Relaxed structures from a DFT study of interstitial Mg in La2O3 (P-3m1)

They can include metastable forms and reference structures, such as a clean host or a free molecule. Learned potentials proposed many of the starting structures, and made any amorphous part.

A periodic cell (La24MgO36, charge +2), relaxed in r2SCAN:
61
Lattice="7.8705 0 -6.1266 -3.9353 6.8161 -6.1266 3.9353 6.8161 6.1266" pbc="T T T"
Mg 3.939 6.819 -9.192
O 2.206 5.812 -8.247
O 5.673 5.823 -8.247
O 3.933 8.818 -8.247
La 3.939 4.411 -7.403
La 1.852 8.021 -7.409
La 6.019 8.021 -7.4
O 5.905 3.414 -6.129
O 0.007 6.817 -6.127
O 5.904 10.226 -6.13
O 3.934 6.819 -5.859
La 7.867 2.408 -4.852
La -1.848 5.613 -4.855
La 5.789 12.43 -4.851
La 2.019 5.685 -4.555
La 5.874 5.723 -4.558
La 3.916 9.049 -4.557
La 4.032 2.176 -4.543
La -0.135 9.056 -4.541
La 7.91 9.221 -4.542
O 6.133 0.999 -4.013
O 7.853 4.518 -3.955
O -0.013 4.572 -3.956
O -2.202 7.822 -4.017
O 3.969 11.362 -3.953
O 7.877 11.63 -4.012
O 3.95 4.474 -3.947
O 1.9 7.979 -3.949
O 5.957 8.002 -3.947
O 3.948 2.244 -2.174
O -0.016 2.345 -2.181
O 9.785 5.632 -2.184
O -0.033 9.092 -2.174
O 7.89 9.117 -2.173
O 2.038 12.477 -2.181
O 1.954 5.688 -2.144
O 5.905 5.668 -2.146
O 3.947 9.101 -2.144
La 1.917 1.135 -1.573
La 7.829 4.413 -1.587
La -0.095 4.648 -1.588
La 9.866 7.911 -1.572
La 0.023 11.408 -1.576
La 4.073 11.397 -1.587
La 3.918 4.544 -1.5
La 5.914 7.94 -1.499
La 1.975 7.97 -1.5
O 1.952 3.408 0.041
O 5.902 3.396 -0.05
O -0.01 6.828 -0.045
O 3.937 6.818 -0.002
O 7.881 6.803 0.04
O 1.971 10.234 0.044
O 5.916 10.231 -0.047
La 1.957 5.695 1.496
La 5.899 5.665 1.495
La 3.953 9.088 1.498
O 3.926 4.534 2.139
O 5.919 7.949 2.141
O 1.964 7.966 2.143
O 3.933 6.817 5.857

A periodic cell (La24MgO36), relaxed in r2SCAN:
61
Lattice="7.8705 0 -6.1266 -3.9353 6.8161 -6.1266 3.9353 6.8161 6.1266" pbc="T T T"
Mg 4.527 6.511 -9.376
O 1.902 5.545 -8.325
O 5.925 5.718 -8.17
O 3.974 9.282 -8.187
La 2.058 7.885 -7.706
La 3.919 4.51 -7.457
La 5.928 8.048 -7.45
O 5.894 3.424 -6.139
O 0.143 6.754 -6.096
O 6.001 10.305 -6.094
O 3.873 6.832 -5.984
La -1.657 5.507 -5.136
La 3.861 2.253 -4.574
La 7.822 2.32 -4.585
La 1.989 5.726 -4.589
La 5.876 5.712 -4.604
La -0.056 9.072 -4.629
La 3.875 9.068 -4.647
La 7.902 9.181 -4.577
La 5.899 12.537 -4.637
O -1.989 7.731 -4.084
O 5.775 1.213 -4.005
O 0.019 4.521 -3.997
O 3.929 4.529 -3.966
O 7.832 4.6 -3.969
O 5.919 7.999 -4.021
O 3.907 11.349 -4.01
O 8.102 11.523 -4.045
O 1.914 7.982 -3.931
O -0.008 2.304 -2.179
O 5.846 5.715 -2.19
O 9.797 5.719 -2.19
O 3.922 9.016 -2.237
O -0.066 9.1 -2.19
O 7.847 9.163 -2.185
O 3.899 2.257 -2.12
O 1.961 5.679 -2.143
O 1.971 12.465 -1.979
La 3.999 11.257 -1.627
La 1.916 1.177 -1.492
La 3.93 4.516 -1.498
La -0.044 4.57 -1.519
La 7.83 4.639 -1.488
La 1.92 7.953 -1.507
La 5.903 7.967 -1.532
La 9.836 7.987 -1.478
La -0.1 11.391 -1.531
O 11.663 6.88 -0.082
O 0.027 6.906 -0.003
O 7.813 6.853 -0.015
O 2.04 10.103 0.01
O 5.895 10.155 -0.04
O 1.935 3.373 0.052
O 5.822 3.49 0.06
O 3.929 6.825 0.057
La 5.854 5.646 1.526
La 1.931 5.711 1.502
La 3.93 9.02 1.511
O 3.89 4.555 2.199
O 5.866 7.891 2.242
O 1.95 7.966 2.204

A periodic cell (La24MgO36, charge +1, atomic moments summing to 0.5 μB), relaxed in r2SCAN:
61
Lattice="7.8705 0 -6.1266 -3.9353 6.8161 -6.1266 3.9353 6.8161 6.1266" pbc="T T T"
Mg 4.611 6.438 -9.125
O 2.019 5.545 -8.33
O 4.039 9.229 -8.242
O 5.781 5.768 -7.657
La 2.051 7.912 -7.646
La 3.833 4.378 -7.296
La 5.994 8.164 -7.321
O 5.887 3.222 -6.111
O 0.115 6.831 -6.131
O 6.076 10.357 -6.106
O 3.689 6.927 -5.921
La -1.786 5.581 -5.288
La 5.854 5.729 -4.687
La 5.931 12.477 -4.661
La 3.963 2.186 -4.575
La 7.864 2.3 -4.618
La 1.917 5.748 -4.56
La -0.1 9.043 -4.617
La 3.815 9.059 -4.631
La 7.952 9.202 -4.535
O 3.911 4.517 -4.079
O 7.81 4.594 -4.061
O 5.909 8.005 -4.091
O 5.9 1.108 -3.954
O -0.142 4.619 -3.962
O 3.937 11.368 -4.01
O -2.019 7.627 -3.948
O 1.865 7.99 -3.879
O 8.172 11.577 -3.925
O 5.836 5.7 -2.255
O 9.781 5.695 -2.258
O -0.001 2.342 -2.215
O 3.946 2.269 -2.183
O 3.923 9.044 -2.242
O -0.086 9.125 -2.208
O 1.935 5.638 -2.122
O 7.826 9.12 -2.148
O 1.997 12.485 -2.027
La 4.03 11.289 -1.654
La 1.934 1.215 -1.575
La 7.814 4.623 -1.556
La 5.852 7.93 -1.552
La -0.086 11.406 -1.62
La 3.94 4.521 -1.534
La -0.089 4.571 -1.537
La 1.92 7.968 -1.482
La 9.856 7.959 -1.496
O 5.814 10.175 -0.053
O 5.874 3.46 -0.013
O 3.958 6.835 -0.021
O 7.855 6.79 -0.001
O 0.119 7.027 0.027
O 2 10.124 -0.011
O 1.93 3.27 0.053
La 1.929 5.736 1.458
La 5.882 5.665 1.483
La 3.933 9.1 1.491
O 3.905 4.557 2.118
O 5.88 7.924 2.175
O 1.987 7.98 2.2
O 3.857 6.84 6.001

A periodic cell (La24MgO36, charge +2), relaxed in r2SCAN:
61
Lattice="7.8705 0 -6.1266 -3.9353 6.8161 -6.1266 3.9353 6.8161 6.1266" pbc="T T T"
O 6.021 5.584 -8.308
O 3.932 9.133 -8.301
O 1.962 5.774 -8.115
La 3.957 4.481 -7.764
La 1.866 8.138 -7.747
La 5.9 7.922 -7.608
O 5.724 3.374 -6.162
O -0.066 6.999 -6.157
O 4.08 6.876 -6.093
O 7.768 6.923 -6.12
O 5.863 10.288 -6.127
La 2.011 5.907 -5.242
La 3.94 2.29 -4.736
La 7.882 9.075 -4.693
La 7.941 2.201 -4.552
La -1.806 5.604 -4.565
La -0.05 9.077 -4.578
La 3.943 9.128 -4.629
La 5.909 12.534 -4.633
La 5.697 5.723 -4.497
O 0.334 4.526 -4.359
O 7.777 4.574 -4.142
O 1.984 7.862 -4.003
O 7.897 11.422 -4.037
O 5.86 1.169 -3.94
O 3.521 4.586 -3.924
O -1.969 7.839 -3.88
O 5.878 7.975 -3.947
O 3.971 11.399 -3.925
Mg 1.726 3.879 -3.074
O 0.23 2.654 -2.258
O 7.943 9.064 -2.313
O 3.782 2.452 -2.211
O 5.867 5.668 -2.173
O 9.845 5.688 -2.206
O 0.013 9.09 -2.155
O 3.879 9.059 -2.166
O 1.983 12.509 -2.151
O 1.83 5.414 -1.828
La 1.921 7.821 -1.612
La 9.918 8.002 -1.575
La 7.893 4.579 -1.518
La 5.962 8.01 -1.548
La 3.917 11.307 -1.541
La 0.014 11.357 -1.501
La 1.948 1.125 -1.441
La 4.026 4.617 -1.263
La -0.191 4.614 -0.913
O 6.071 10.106 -0.258
O -0.049 0.162 -0.112
O 5.915 3.453 -0.048
O 3.957 6.803 0.006
O 7.938 6.858 -0.028
O 1.967 10.191 0.013
O 1.995 3.255 0.251
La 3.862 9.007 1.278
La 1.993 5.655 1.552
La 5.939 5.753 1.566
O 5.876 8.051 2.133
O 3.983 4.58 2.168
O 2.036 7.94 2.151

A periodic cell (La24MgO36, charge +2), relaxed in r2SCAN:
61
Lattice="7.8705 0 -6.1266 -3.9353 6.8161 -6.1266 3.9353 6.8161 6.1266" pbc="T T T"
O 3.945 6.809 -12.182
O 6.095 5.736 -8.275
O 3.925 9.069 -8.248
O 2.031 5.66 -8.121
La 4.103 4.545 -7.699
La 1.908 8.001 -7.648
La 5.861 7.988 -7.486
O -0.158 6.772 -6.346
O 6.002 10.198 -6.176
O 5.892 3.392 -6.123
O 4.063 6.815 -6.094
O 1.946 10.228 -6.051
O 7.695 6.854 -5.817
La 2.102 5.578 -5.144
La -0.037 9.201 -4.833
La -1.997 5.67 -4.698
La 3.943 2.273 -4.587
La 5.909 12.479 -4.586
La 7.928 2.192 -4.513
La 5.904 5.719 -4.524
La 3.767 8.998 -4.507
La 7.76 9.056 -4.516
O 1.743 7.705 -4.218
O 3.947 11.326 -3.975
O 5.893 1.108 -3.901
O 7.869 4.484 -3.909
O 3.82 4.594 -3.947
O 0.185 4.889 -3.88
O -1.81 7.909 -3.916
O 7.896 11.371 -3.908
O 5.796 8.004 -3.833
Mg 0.401 6.829 -3.006
O 1.88 12.453 -2.243
O -0.02 2.32 -2.133
O 3.915 2.358 -2.125
O 5.877 5.662 -2.113
O 9.836 5.676 -2.146
O 0.168 8.758 -2.136
O 3.797 9.051 -2.121
O 7.895 9.074 -2.136
O 1.75 5.939 -1.799
La 3.81 4.674 -1.568
La 3.864 11.389 -1.581
La 1.969 1.075 -1.516
La 9.837 7.924 -1.47
La -0.02 11.24 -1.547
La 7.843 4.537 -1.448
La 5.873 7.965 -1.434
La -0.019 4.438 -1.213
La 2.115 8.084 -0.903
O 4.05 6.82 0.017
O 7.908 6.816 0.024
O 2.036 10.386 0.027
O 1.926 3.384 0.054
O 5.866 10.118 0.071
La 5.867 5.681 1.487
La 1.914 5.677 1.6
La 4.041 9.27 1.671
O 2.024 8.015 2.033
O 3.875 4.491 2.192
O 5.91 7.968 2.207

A periodic cell (La24MgO36, charge +1, atomic moments summing to 0.6 μB), relaxed in r2SCAN:
61
Lattice="7.8705 0 -6.1266 -3.9353 6.8161 -6.1266 3.9353 6.8161 6.1266" pbc="T T T"
O 3.945 6.823 -12.229
O 5.87 5.665 -8.374
O 1.986 5.633 -8.342
O 3.991 9.018 -8.35
La 3.983 4.531 -7.705
La 1.941 7.896 -7.686
La 5.883 7.951 -7.516
O 0.007 6.803 -6.429
O 5.959 3.397 -6.173
O 5.829 10.166 -6.167
O 3.922 6.793 -6.113
O 1.978 10.179 -6.099
O 7.868 6.809 -5.924
La -2.174 5.552 -4.825
La 2.147 5.562 -4.793
La -0.005 9.311 -4.823
La 3.979 2.228 -4.657
La 5.841 12.468 -4.66
La 7.958 2.196 -4.604
La 5.973 5.657 -4.588
La 3.823 9.045 -4.598
La 7.819 9.022 -4.583
O 5.935 1.109 -3.991
O 4.018 4.504 -3.992
O -0.005 4.856 -4.014
O -1.712 7.794 -4.05
O 1.674 7.783 -4.008
O 5.822 7.944 -3.953
O 3.895 11.334 -3.983
O 7.797 11.293 -3.996
O 7.906 4.475 -3.946
Mg -0.059 6.833 -3.312
O 0.022 2.346 -2.216
O 3.958 2.297 -2.203
O 2.037 5.648 -2.205
O 9.815 5.703 -2.153
O -0.036 9.12 -2.242
O 3.84 9.063 -2.223
O 1.919 12.492 -2.203
O 5.939 5.68 -2.148
O 7.849 9.055 -2.147
La 2.013 1.128 -1.552
La 3.938 4.573 -1.577
La -0.041 11.319 -1.589
La 3.912 11.397 -1.557
La 7.889 4.487 -1.511
La 5.839 7.959 -1.513
La 9.868 7.992 -1.509
La 0.008 4.546 -1.42
La 1.95 7.941 -1.419
O 1.982 3.404 0.022
O 3.932 6.912 -0.017
O 1.937 10.227 0.017
O 5.86 10.224 0.032
O 7.865 6.81 0.065
La 1.937 5.745 1.535
La 5.913 5.743 1.471
La 3.949 9.179 1.523
O 3.921 4.628 2.122
O 1.994 8.008 2.187
O 5.905 7.987 2.153

A periodic cell (La24MgO36, charge +1, atomic moments summing to 0.5 μB), relaxed in r2SCAN:
61
Lattice="7.8705 0 -6.1266 -3.9353 6.8161 -6.1266 3.9353 6.8161 6.1266" pbc="T T T"
O 3.89 6.782 -12.162
O 2.052 5.706 -8.301
O 5.957 5.739 -8.272
O 3.827 9.132 -8.254
La 4.032 4.55 -7.653
La 5.869 8.039 -7.68
La 2.018 7.838 -7.447
O 6.086 3.286 -6.455
O 0.043 6.844 -6.183
O 1.925 3.424 -6.09
O 3.973 6.845 -6.149
O 5.941 10.291 -6.144
O 2.07 10.248 -5.861
La 3.853 2.14 -5.141
La 7.947 2.166 -4.767
La 5.993 5.851 -4.845
La -1.9 5.663 -4.623
La 7.906 9.073 -4.574
La 3.915 9.163 -4.603
La 5.969 12.554 -4.574
La 2.154 5.548 -4.523
La 0.083 9.032 -4.548
O 4.228 4.314 -4.339
O 5.806 1.412 -3.951
O 7.573 4.331 -3.96
O 0.075 4.556 -3.971
O 5.858 7.996 -4.017
O -1.93 7.948 -3.938
O 2.009 7.854 -3.934
O 7.935 11.35 -3.927
O 4.02 11.41 -3.879
Mg 5.623 3.455 -3.124
O 0.144 2.194 -2.265
O 5.712 5.326 -2.186
O 9.907 5.604 -2.184
O 0.046 9.093 -2.165
O 3.956 9.077 -2.178
O 2.114 5.602 -2.136
O 1.994 12.525 -2.14
O 4.185 2.531 -1.977
O 7.833 9.081 -2.04
La 5.879 7.752 -1.676
La 2.174 1.215 -1.597
La 0.026 4.466 -1.564
La 9.926 7.952 -1.624
La 2.017 7.929 -1.489
La 4 11.342 -1.47
La 0.045 11.356 -1.482
La 7.935 4.614 -1.427
La 3.832 4.622 -0.927
O 4.029 6.918 -0.059
O 1.867 3.35 -0.01
O 7.871 6.688 -0.018
O 0.056 6.815 0.029
O 2.012 10.242 -0.005
La 4.025 9.067 1.447
La 1.753 5.678 1.629
La 5.969 5.651 1.602
O 3.885 4.558 2.019
O 2.05 7.973 2.12
O 6.078 7.971 2.146

A periodic cell (La24MgO36), relaxed in r2SCAN:
61
Lattice="7.8705 0 -6.1266 -3.9353 6.8161 -6.1266 3.9353 6.8161 6.1266" pbc="T T T"
O 1.547 5.537 -8.369
O 5.874 5.68 -8.251
O 3.899 9.058 -8.136
La 3.789 4.553 -7.703
La 1.857 7.868 -7.73
La 5.988 7.985 -7.62
O 6.12 10.138 -6.334
O 3.698 6.684 -6.202
O 2.03 3.391 -6.087
O 6 3.386 -6.091
O -0.096 6.964 -6.131
La 3.857 8.896 -4.961
La 5.973 12.613 -4.94
La 3.905 2.253 -4.689
La 0.025 9.098 -4.66
O 3.947 11.297 -4.664
La 7.877 2.301 -4.591
La 5.941 5.566 -4.634
La 2.049 5.655 -4.56
La 7.74 9.184 -4.596
La -2.054 5.809 -4.492
O -0.039 4.571 -4.176
O 5.796 7.754 -4.138
O 5.926 1.095 -3.989
O 2.029 7.938 -3.966
O 7.88 11.55 -3.98
O 3.967 4.52 -3.933
O 7.919 4.527 -3.876
O -1.98 8.038 -3.871
Mg 5.086 10.639 -3.13
O 3.889 2.262 -2.258
O 0.071 9.052 -2.254
O 0.014 2.323 -2.242
O 1.982 5.675 -2.184
O 7.957 9.098 -2.172
O 3.855 9.434 -2.174
O 2.068 12.453 -2.191
O 5.931 5.659 -2.123
O 9.838 5.705 -2.062
La 5.899 8.003 -1.612
La 9.84 8.021 -1.556
La 0.025 11.302 -1.575
La 1.95 1.154 -1.535
La 3.957 4.506 -1.508
La 0.004 4.572 -1.519
La 2.025 7.993 -1.533
La 7.875 4.536 -1.449
La 3.688 11.49 -0.844
O 5.698 3.251 -0.078
O 0.044 6.708 -0.055
O 3.945 6.937 -0.065
O 0.068 0.087 0.02
O 1.925 3.405 -0.023
O 7.86 7.006 -0.046
O 1.805 10.24 -0.021
La 1.931 5.711 1.509
La 5.924 5.691 1.477
La 3.933 9.017 1.522
O 3.93 4.594 2.119
O 1.949 7.952 2.147
O 5.876 7.914 2.168

A periodic cell (La24MgO36, charge +2), relaxed in r2SCAN:
61
Lattice="7.8705 0 -6.1266 -3.9353 6.8161 -6.1266 3.9353 6.8161 6.1266" pbc="T T T"
O 3.876 6.817 -12.177
O 2.049 5.704 -8.289
O 5.94 5.731 -8.275
O 3.835 9.143 -8.284
La 4.01 4.513 -7.686
La 5.875 8.032 -7.712
La 2.025 7.843 -7.441
O 6.085 3.322 -6.423
O 0.049 6.843 -6.185
O 3.978 6.846 -6.139
O 5.935 10.269 -6.148
O 2.125 10.228 -5.875
La 3.843 2.137 -5.102
La 5.947 5.814 -4.933
La 7.954 2.21 -4.75
La -1.908 5.669 -4.637
La 0.096 9.03 -4.565
La 3.949 9.129 -4.577
La 7.908 9.109 -4.622
La 5.964 12.585 -4.558
La 2.135 5.55 -4.536
O 4.214 4.321 -4.297
O 0.062 4.547 -3.992
O 5.945 7.903 -3.978
O -1.926 7.955 -3.962
O 5.817 1.435 -3.945
O 7.626 4.446 -3.947
O 2.016 7.854 -3.94
O 4.036 11.391 -3.871
O 7.92 11.356 -3.939
Mg 5.636 3.471 -3.109
O 0.137 2.205 -2.263
O 5.774 5.358 -2.161
O 2.107 5.609 -2.151
O 9.829 5.644 -2.203
O 0.038 9.106 -2.178
O 3.961 9.064 -2.171
O 7.85 9.017 -2.07
O 1.989 12.52 -2.13
O 4.192 2.531 -1.978
La 2.172 1.214 -1.591
La 0.03 4.481 -1.579
La 5.845 7.774 -1.632
La 9.961 7.973 -1.584
La 1.996 7.931 -1.498
La 3.996 11.344 -1.464
La 0.026 11.372 -1.508
La 7.945 4.559 -1.36
La 3.84 4.63 -0.977
O 1.878 3.388 0
O 7.867 6.684 0.005
O 0.059 6.809 0.039
O 3.997 6.906 -0.046
O 1.968 10.226 0.007
O 5.856 10.194 0.01
La 3.997 9.052 1.46
La 5.988 5.639 1.606
La 1.81 5.653 1.601
O 3.894 4.561 2.024
O 1.981 7.94 2.15
O 6.057 7.96 2.154

A periodic cell (La24MgO36, charge +1, atomic moments summing to 0.5 μB), relaxed in r2SCAN:
61
Lattice="7.8705 0 -6.1266 -3.9353 6.8161 -6.1266 3.9353 6.8161 6.1266" pbc="T T T"
O 1.61 5.489 -8.383
O 5.864 5.678 -8.269
O 3.897 9.052 -8.154
La 1.847 7.855 -7.75
La 3.84 4.572 -7.648
La 5.993 7.992 -7.647
O 6.139 10.127 -6.347
O 3.702 6.687 -6.19
O -0.078 6.944 -6.151
O 1.794 10.044 -6.187
O 2.036 3.404 -6.055
O 5.945 3.429 -6.12
La 3.8 8.876 -5
La 5.975 12.677 -4.983
La 3.898 2.279 -4.668
La 0.012 9.09 -4.674
La 7.885 2.314 -4.604
La 5.936 5.611 -4.606
La 7.768 9.147 -4.63
O 4.027 11.264 -4.65
La 2.03 5.645 -4.54
La -2.09 5.773 -4.5
O -0.059 4.57 -4.162
O 5.757 7.839 -4.071
O 5.921 1.117 -4
O 2.023 7.93 -3.96
O 7.791 11.511 -3.963
O 3.971 4.545 -3.908
O 7.912 4.54 -3.889
O -1.987 8.011 -3.9
Mg 5.148 10.616 -3.157
O 0.072 9.057 -2.276
O 0.002 2.319 -2.224
O 3.886 2.266 -2.241
O 1.969 5.681 -2.157
O 7.879 9.116 -2.195
O 3.936 9.424 -2.193
O 2.084 12.438 -2.197
O 5.938 5.658 -2.109
O 9.84 5.719 -2.073
La 5.886 7.956 -1.55
La 9.806 8.044 -1.579
La 0.025 11.301 -1.592
La 1.946 1.142 -1.529
La 3.95 4.51 -1.491
La 7.891 4.523 -1.467
La -0.009 4.572 -1.509
La 2.034 8.007 -1.544
La 3.717 11.479 -0.855
O 3.952 6.949 -0.079
O 0.058 0.076 0.025
O 1.914 3.406 -0.008
O 0.005 6.756 -0.022
O 7.866 7.009 -0.042
O 1.815 10.225 -0.027
La 1.938 5.711 1.502
La 5.958 5.668 1.5
La 3.942 9.017 1.534
O 3.941 4.598 2.099
O 1.94 7.962 2.146
O 5.881 7.898 2.174

A periodic cell (La48MgO72, charge +2), relaxed in r2SCAN:
121
Lattice="-11.8058 -6.8161 0 0 -13.6322 0 -7.8705 0 12.2532" pbc="T T T"
O -9.861 -17.032 0.033
O -5.927 -17.049 0.009
O -3.931 -13.655 0.033
O -11.802 -13.606 0.009
O -7.872 -13.632 0.028
O -9.821 -10.209 0.033
O -5.883 -10.24 0.01
O -1.965 -10.23 0.028
O -7.879 -6.816 0.027
O -1.965 -3.401 0.026
O -3.936 -6.816 0.067
La -11.811 -18.037 1.32
La -9.716 -8.017 1.319
La -2.084 -1.209 1.32
La -5.923 -14.786 1.519
La -9.844 -14.742 1.519
La -7.846 -11.369 1.52
La -3.88 -11.4 1.522
La -11.799 -11.292 1.521
La -5.876 -7.961 1.518
La -1.975 -7.924 1.518
La -7.933 -4.571 1.521
La -3.956 -4.563 1.517
O -1.748 -12.628 2.132
O -11.802 -8.831 2.132
O -10.065 -5.805 2.131
O -11.812 -15.915 2.204
O -7.883 -15.919 2.168
O -9.846 -12.477 2.168
O -5.883 -12.5 2.168
O -7.878 -9.077 2.203
O -3.927 -9.115 2.169
O -5.931 -5.673 2.168
O -1.949 -5.659 2.169
O -3.922 -2.272 2.204
Mg -11.805 -6.815 3.064
O -3.93 -11.371 3.924
O -11.801 -11.35 3.924
O -7.885 -4.544 3.923
O -11.811 -18.436 3.994
O -13.767 -14.787 3.959
O -9.857 -14.789 3.958
O -5.876 -14.774 3.958
O -7.88 -11.333 3.959
O -5.925 -7.948 3.959
O -13.548 -7.826 3.993
O -10.062 -7.817 3.994
O -3.923 -4.528 3.959
La -11.814 -15.972 4.606
La -7.851 -15.884 4.609
La -13.77 -12.523 4.608
La -9.832 -12.524 4.609
La -5.931 -12.488 4.61
La -3.961 -9.079 4.608
La -7.93 -9.047 4.604
La -5.883 -5.662 4.607
La -3.873 -2.244 4.606
La -13.897 -19.247 4.807
La -11.803 -9.227 4.806
La -9.722 -5.605 4.808
O -13.791 -17.056 6.094
O -9.844 -17.046 6.099
O -11.811 -13.659 6.118
O -7.871 -13.632 6.061
O -3.928 -13.632 6.1
O -13.753 -10.23 6.093
O -9.844 -10.217 6.099
O -5.925 -10.208 6.118
O -7.876 -6.794 6.093
O -3.937 -6.816 6.098
O -5.881 -3.399 6.119
O -11.807 -6.816 6.337
La -13.784 -14.775 7.622
La -9.861 -14.788 7.608
La -15.732 -11.364 7.622
La -7.877 -11.333 7.609
La -5.905 -7.941 7.621
La -5.877 -1.146 7.608
La -15.788 -18.149 7.686
La -11.808 -11.414 7.684
La -13.734 -7.934 7.673
La -9.875 -7.926 7.672
La -11.812 -4.588 7.673
La -7.825 -4.519 7.684
O -15.753 -15.895 8.297
O -11.83 -15.928 8.279
O -13.778 -12.51 8.297
O -9.818 -12.516 8.277
O -5.931 -12.506 8.278
O -15.711 -9.096 8.28
O -11.802 -9.139 8.312
O -7.88 -9.057 8.279
O -13.821 -5.658 8.313
O -9.797 -5.651 8.311
O -5.89 -5.676 8.297
O -7.866 -2.244 8.277
O -15.774 -18.167 10.102
O -17.708 -14.754 10.083
O -13.788 -14.772 10.084
O -9.882 -14.798 10.067
O -15.731 -11.369 10.084
O -11.799 -11.392 10.101
O -7.877 -11.309 10.069
O -17.664 -7.974 10.068
O -13.747 -7.944 10.103
O -9.861 -7.933 10.102
O -11.813 -4.573 10.103
O -7.849 -4.521 10.101
La -17.75 -19.33 10.709
La -11.854 -15.93 10.697
La -9.805 -12.522 10.708
La -15.697 -9.115 10.697
La -7.871 -9.035 10.696
La -7.868 -2.228 10.708
La -15.753 -15.898 10.759
La -17.7 -12.489 10.759
La -13.774 -12.507 10.759
La -11.801 -9.117 10.772
La -13.801 -5.671 10.773
La -9.817 -5.662 10.771
O -7.873 -13.633 12.043

A periodic cell (La48MgO72), relaxed in r2SCAN:
121
Lattice="-11.8058 -6.8161 0 0 -13.6322 0 -7.8705 0 12.2532" pbc="T T T"
O -9.843 -17.035 0.004
O -10.014 -10.222 0.016
O -11.798 -6.844 0.041
O -0.006 -6.773 0.009
O -7.964 -6.687 0.03
O -5.89 -3.403 0.039
O -3.942 -13.689 0.071
O -5.887 -10.247 0.066
O -1.974 -10.193 0.053
La -11.847 -18.123 1.501
La -5.864 -14.77 1.517
La -9.853 -14.742 1.498
La -11.818 -11.38 1.486
La -3.955 -11.348 1.469
La -1.986 -7.97 1.477
La -5.861 -7.944 1.548
La -7.903 -4.508 1.496
La -3.977 -4.527 1.53
La -7.841 -11.435 1.569
La -10.013 -7.852 1.649
La -2.02 -1.134 1.554
O -7.963 -9.061 1.973
O -11.81 -15.859 2.148
O -7.865 -15.848 2.135
O -2.022 -5.684 2.131
O -9.826 -12.497 2.17
O -5.895 -12.526 2.206
O -1.98 -12.497 2.163
O -11.882 -9.096 2.236
O -3.942 -9.07 2.176
O -5.927 -5.673 2.172
O -9.898 -5.62 2.206
O -3.937 -2.298 2.24
O -11.838 -18.116 3.939
O -13.794 -14.784 3.935
O -9.836 -14.759 3.942
O -11.779 -11.41 3.887
O -7.861 -11.339 3.95
O -3.962 -11.316 3.905
O -5.96 -7.987 3.92
O -7.924 -4.52 3.906
O -5.878 -14.782 4.011
O -9.872 -7.913 3.993
O -3.964 -4.561 4.047
O -13.803 -7.935 4.085
La -13.811 -19.237 4.587
La -11.809 -15.856 4.613
La -7.872 -15.896 4.614
La -13.733 -12.508 4.578
La -9.843 -12.497 4.647
La -5.88 -12.491 4.647
La -11.82 -9.172 4.639
La -7.917 -9.094 4.613
La -3.96 -9.077 4.613
La -5.995 -5.688 4.588
La -9.888 -5.611 4.64
La -3.945 -2.294 4.695
O -13.597 -10.359 5.965
O -13.815 -17.052 6.139
O -9.841 -17.04 6.122
O -11.806 -13.673 6.067
O -7.875 -13.623 6.136
O -3.94 -13.424 6.099
O -9.797 -10.201 6.05
O -5.922 -10.211 6.139
O -4.032 -6.881 6.114
O -7.862 -6.802 6.114
O -11.814 -6.697 6.14
O -6.065 -3.53 6.074
La -15.792 -11.526 7.375
La -13.674 -7.821 7.38
La -15.76 -18.182 7.645
La -13.783 -14.844 7.636
La -9.853 -14.734 7.644
La -5.911 -7.976 7.648
La -9.793 -7.903 7.634
La -7.868 -4.517 7.633
La -7.907 -11.36 7.651
La -11.95 -11.298 7.708
O -15.708 -9.114 7.69
La -11.804 -4.533 7.651
La -5.901 -1.132 7.675
O -13.873 -12.664 8.23
O -11.715 -8.938 8.214
O -15.77 -15.914 8.329
O -11.796 -15.91 8.309
O -9.867 -12.476 8.289
O -5.928 -12.502 8.328
O -7.873 -9.089 8.318
O -13.77 -5.707 8.312
O -5.88 -5.68 8.299
O -9.84 -5.647 8.312
O -7.871 -2.246 8.312
Mg -14.557 -9.778 9.2
O -15.741 -18.162 10.099
O -13.783 -14.773 10.114
O -9.858 -14.765 10.084
O -17.713 -14.736 10.115
O -7.884 -11.339 10.111
O -15.826 -11.004 10.081
O -14.13 -8.065 10.084
O -17.65 -7.987 10.131
O -9.855 -7.938 10.12
O -11.842 -4.566 10.103
O -7.886 -4.541 10.078
O -11.734 -11.42 10.181
La -17.687 -12.432 10.71
La -13.819 -12.443 10.683
La -11.883 -9.098 10.674
La -13.812 -5.741 10.725
La -9.852 -5.671 10.743
La -7.911 -2.274 10.747
La -17.72 -19.28 10.751
La -15.746 -15.889 10.752
La -11.824 -15.912 10.757
La -9.828 -12.51 10.751
La -7.885 -9.057 10.75
La -16.005 -8.954 11.45
O -15.735 -13.483 12.195
O -11.951 -6.887 12.203
O -9.868 -3.385 12.248
